Relaxed structures: SrInB2O6

In SrInB2O6, every In atom was replaced by Al, Ga or Tl. Each began in the structure of SrInB2O6, and the atoms and the lattice relaxed within its symmetry.

SrInB2O6 (R-3), relaxed in r2SCAN-L (VASP):
{"group": "R-3", "cell": {"a": 5.024, "c": 17.267}, "sites": [["B", "6c", 0, 0, 0.2384], ["In", "3b", 0, 0, 0.5], ["O", "18f", 0.0321, 0.2879, 0.241], ["Sr", "3a", 0, 0, 0]]}

SrTlB2O6 (R-3), relaxed in r2SCAN-L (VASP):
{"group": "R-3", "cell": {"a": 5.089, "c": 17.591}, "sites": [["B", "6c", 0, 0, 0.2394], ["O", "18f", 0.0159, 0.7385, 0.2422], ["Sr", "3a", 0, 0, 0], ["Tl", "3b", 0, 0, 0.5]]}

SrAlB2O6 (R-3), held on the lattice of SrInB2O6, relaxed in PBEsol (Quantum ESPRESSO):
{"group": "R-3", "cell": {"a": 4.992, "c": 17.198}, "sites": [["Al", "3b", 0, 0, 0.5], ["B", "6c", 0, 0, 0.2314], ["O", "18f", 0.0178, 0.4746, 0.9017], ["Sr", "3a", 0, 0, 0]]}
